Relaxed structures: ZnCd3SSe2Te

A uniaxial stress strained ZnCd3SSe2Te along [010]. Positive strain is tensile. Indices refer to the conventional cell of the ordered crystal (Cm). The atoms and the rest of the lattice relaxed, so that the only stress is the imposed one.

ZnCd3SSe2Te (Cm), relaxed in HSE03:
{"group": "Cm", "cell": {"a": 14.276, "b": 4.274, "c": 7.464, "beta": 100.42}, "sites": [["Cd", "2a", 0.2368, 0, 0.7412], ["Cd", "2a", 0.2645, 0.5, 0.2586], ["Cd", "2a", 0.496, 0.5, 0.9734], ["S", "2a", 0.0543, 0, 0.6683], ["Se", "2a", 0.3068, 0.5, 0.9284], ["Se", "2a", 0.3262, 0, 0.4549], ["Te", "2a", 0.0638, 0.5, 0.2044], ["Zn", "2a", 0.0016, 0.5, 0.5207]]}

ZnCd3SSe2Te (Cm), +1% uniaxial strain along [010], relaxed in HSE06:
{"group": "Cm", "cell": {"a": 14.249, "b": 4.312, "c": 7.424, "beta": 100.75}, "sites": [["Cd", "2a", 0.0038, 0, 0.026], ["Cd", "2a", 0.235, 0, 0.7404], ["Cd", "2a", 0.2631, 0.5, 0.2579], ["S", "2a", 0.4459, 0.5, 0.3324], ["Se", "2a", 0.174, 0.5, 0.5454], ["Se", "2a", 0.1935, 0, 0.0724], ["Te", "2a", 0.4362, 0, 0.7963], ["Zn", "2a", 0.4983, 0, 0.4791]]}

ZnCd3SSe2Te (Cm), +1% uniaxial strain along [010], relaxed in PBEsol:
{"group": "Cm", "cell": {"a": 14.097, "b": 4.261, "c": 7.34, "beta": 100.75}, "sites": [["Cd", "2a", 0.0036, 0, 0.0268], ["Cd", "2a", 0.2349, 0, 0.74], ["Cd", "2a", 0.2639, 0.5, 0.2584], ["S", "2a", 0.4466, 0.5, 0.3341], ["Se", "2a", 0.1735, 0.5, 0.5443], ["Se", "2a", 0.1935, 0, 0.0725], ["Te", "2a", 0.4362, 0, 0.7954], ["Zn", "2a", 0.4978, 0, 0.4784]]}

ZnCd3SSe2Te (Cm), +1% uniaxial strain along [010], relaxed in r2SCAN:
{"group": "Cm", "cell": {"a": 14.225, "b": 4.298, "c": 7.403, "beta": 100.85}, "sites": [["Cd", "2a", 0.0041, 0, 0.0268], ["Cd", "2a", 0.2345, 0, 0.7397], ["Cd", "2a", 0.2639, 0.5, 0.2589], ["S", "2a", 0.4467, 0.5, 0.3341], ["Se", "2a", 0.173, 0.5, 0.5439], ["Se", "2a", 0.1939, 0, 0.0725], ["Te", "2a", 0.436, 0, 0.7951], ["Zn", "2a", 0.498, 0, 0.4791]]}

ZnCd3SSe2Te (Cm), +2% uniaxial strain along [010], relaxed in HSE06:
{"group": "Cm", "cell": {"a": 14.236, "b": 4.355, "c": 7.39, "beta": 101.09}, "sites": [["Cd", "2a", 0.0037, 0, 0.0255], ["Cd", "2a", 0.2346, 0, 0.7394], ["Cd", "2a", 0.263, 0.5, 0.2571], ["S", "2a", 0.4462, 0.5, 0.333], ["Se", "2a", 0.1742, 0.5, 0.5459], ["Se", "2a", 0.1938, 0, 0.0732], ["Te", "2a", 0.4363, 0, 0.7969], ["Zn", "2a", 0.4981, 0, 0.4789]]}

ZnCd3SSe2Te (Cm), +2% uniaxial strain along [010], relaxed in PBEsol:
{"group": "Cm", "cell": {"a": 14.084, "b": 4.303, "c": 7.305, "beta": 101.11}, "sites": [["Cd", "2a", 0.0035, 0, 0.0263], ["Cd", "2a", 0.2344, 0, 0.739], ["Cd", "2a", 0.2638, 0.5, 0.2575], ["S", "2a", 0.4468, 0.5, 0.3349], ["Se", "2a", 0.1737, 0.5, 0.5447], ["Se", "2a", 0.1938, 0, 0.0734], ["Te", "2a", 0.4363, 0, 0.7961], ["Zn", "2a", 0.4977, 0, 0.4782]]}

ZnCd3SSe2Te (Cm), +2% uniaxial strain along [010], relaxed in r2SCAN:
{"group": "Cm", "cell": {"a": 14.213, "b": 4.341, "c": 7.367, "beta": 101.22}, "sites": [["Cd", "2a", 0.0039, 0, 0.0263], ["Cd", "2a", 0.234, 0, 0.7385], ["Cd", "2a", 0.2639, 0.5, 0.2579], ["S", "2a", 0.447, 0.5, 0.3348], ["Se", "2a", 0.1732, 0.5, 0.5443], ["Se", "2a", 0.1942, 0, 0.0734], ["Te", "2a", 0.4361, 0, 0.7957], ["Zn", "2a", 0.4979, 0, 0.479]]}

ZnCd3SSe2Te (Cm), +3% uniaxial strain along [010], relaxed in HSE06:
{"group": "Cm", "cell": {"a": 14.224, "b": 4.398, "c": 7.356, "beta": 101.44}, "sites": [["Cd", "2a", 0.0035, 0, 0.025], ["Cd", "2a", 0.2341, 0, 0.7384], ["Cd", "2a", 0.2629, 0.5, 0.2563], ["S", "2a", 0.4464, 0.5, 0.3337], ["Se", "2a", 0.1744, 0.5, 0.5463], ["Se", "2a", 0.1941, 0, 0.0741], ["Te", "2a", 0.4364, 0, 0.7975], ["Zn", "2a", 0.4981, 0, 0.4788]]}

ZnCd3SSe2Te (Cm), +3% uniaxial strain along [010], relaxed in PBEsol:
{"group": "Cm", "cell": {"a": 14.071, "b": 4.346, "c": 7.269, "beta": 101.48}, "sites": [["Cd", "2a", 0.0033, 0, 0.0257], ["Cd", "2a", 0.2339, 0, 0.7379], ["Cd", "2a", 0.2638, 0.5, 0.2566], ["S", "2a", 0.4471, 0.5, 0.3357], ["Se", "2a", 0.1739, 0.5, 0.5451], ["Se", "2a", 0.1941, 0, 0.0742], ["Te", "2a", 0.4363, 0, 0.7968], ["Zn", "2a", 0.4976, 0, 0.4779]]}

ZnCd3SSe2Te (Cm), +3% uniaxial strain along [010], relaxed in r2SCAN:
{"group": "Cm", "cell": {"a": 14.202, "b": 4.383, "c": 7.332, "beta": 101.6}, "sites": [["Cd", "2a", 0.0037, 0, 0.0259], ["Cd", "2a", 0.2335, 0, 0.7374], ["Cd", "2a", 0.2638, 0.5, 0.2571], ["S", "2a", 0.4472, 0.5, 0.3356], ["Se", "2a", 0.1733, 0.5, 0.5446], ["Se", "2a", 0.1945, 0, 0.0742], ["Te", "2a", 0.4362, 0, 0.7964], ["Zn", "2a", 0.4978, 0, 0.4788]]}

ZnCd3SSe2Te (Cm), +3% uniaxial strain along [010], relaxed in HSE03:
{"group": "Cm", "cell": {"a": 14.236, "b": 4.402, "c": 7.363, "beta": 101.44}, "sites": [["Cd", "2a", 0.0035, 0, 0.025], ["Cd", "2a", 0.2342, 0, 0.7384], ["Cd", "2a", 0.2629, 0.5, 0.2562], ["S", "2a", 0.4464, 0.5, 0.3337], ["Se", "2a", 0.1744, 0.5, 0.5463], ["Se", "2a", 0.1941, 0, 0.074], ["Te", "2a", 0.4364, 0, 0.7976], ["Zn", "2a", 0.4981, 0, 0.4788]]}

ZnCd3SSe2Te (Cm), +3% uniaxial strain along [010], other dimensions held, relaxed in HSE06:
{"group": "Cm", "cell": {"a": 14.263, "b": 4.398, "c": 7.457, "beta": 100.42}, "sites": [["Cd", "2a", 0.0033, 0, 0.0247], ["Cd", "2a", 0.2345, 0, 0.739], ["Cd", "2a", 0.2625, 0.5, 0.2556], ["S", "2a", 0.446, 0.5, 0.3328], ["Se", "2a", 0.1747, 0.5, 0.547], ["Se", "2a", 0.1939, 0, 0.0732], ["Te", "2a", 0.4367, 0, 0.7981], ["Zn", "2a", 0.4984, 0, 0.4795]]}

ZnCd3SSe2Te (Cm), +3% uniaxial strain along [010], other dimensions held, relaxed in PBEsol:
{"group": "Cm", "cell": {"a": 14.11, "b": 4.346, "c": 7.374, "beta": 100.4}, "sites": [["Cd", "2a", 0.0031, 0, 0.0253], ["Cd", "2a", 0.2343, 0, 0.7385], ["Cd", "2a", 0.2632, 0.5, 0.256], ["S", "2a", 0.4466, 0.5, 0.3347], ["Se", "2a", 0.1742, 0.5, 0.546], ["Se", "2a", 0.1939, 0, 0.0734], ["Te", "2a", 0.4367, 0, 0.7974], ["Zn", "2a", 0.4979, 0, 0.4786]]}

ZnCd3SSe2Te (Cm), +3% uniaxial strain along [010], other dimensions held, relaxed in r2SCAN:
{"group": "Cm", "cell": {"a": 14.238, "b": 4.383, "c": 7.438, "beta": 100.5}, "sites": [["Cd", "2a", 0.0035, 0, 0.0254], ["Cd", "2a", 0.2339, 0, 0.7381], ["Cd", "2a", 0.2632, 0.5, 0.2563], ["S", "2a", 0.4468, 0.5, 0.3347], ["Se", "2a", 0.1737, 0.5, 0.5456], ["Se", "2a", 0.1943, 0, 0.0733], ["Te", "2a", 0.4365, 0, 0.797], ["Zn", "2a", 0.4982, 0, 0.4796]]}
